Relaxed structures: InGaSeTe

In a sheet of InGaSeTe, every In atom was replaced by Ag, Au or Tl. Each began in the structure of InGaSeTe, and the atoms and the in-plane lattice relaxed within its symmetry.

A sheet of InGaSeTe, relaxed in PBEsol (Quantum ESPRESSO):
4
Lattice="4.0265 0 0 -2.0132 3.487 0 0 0 18.1796" pbc="T T F"
Se 2.013 1.162 6.514
In 0 2.325 7.778
Ga 0 2.325 10.385
Te 2.013 1.162 11.674

A sheet of AgGaSeTe, unstable to distortion according to a learned potential, relaxed in PBEsol (Quantum ESPRESSO):
4
Lattice="4.1319 0 0 -2.0659 3.5783 0 0 0 17.9934" pbc="T T F"
Se 2.066 1.193 7.001
Ag 0 2.386 7.552
Ga 0 2.386 10.076
Te 2.066 1.193 11.331

A sheet of AuGaSeTe, unstable to distortion according to a learned potential, relaxed in PBEsol (Quantum ESPRESSO):
4
Lattice="4.1326 0 0 -2.0663 3.579 0 0 0 17.9934" pbc="T T F"
Se 2.066 1.193 7.014
Au 0 2.386 7.577
Ga 0 2.386 10.06
Te 2.066 1.193 11.309

A sheet of TlGaSeTe, relaxed in PBEsol (Quantum ESPRESSO):
4
Lattice="4.0747 0 0 -2.0374 3.5288 0 0 0 18.2256" pbc="T T F"
Se 2.037 1.176 6.479
Tl 0 2.353 7.811
Ga 0 2.353 10.433
Te 2.037 1.176 11.698

A sheet of AgGaSeTe, held on the lattice of InGaSeTe, relaxed in PBEsol (Quantum ESPRESSO):
4
Lattice="4.0277 0 0 -2.0139 3.4881 0 0 0 18.1796" pbc="T T F"
Se 2.014 1.163 7.008
Ag 0 2.325 7.682
Ga 0 2.325 10.184
Te 2.014 1.163 11.477
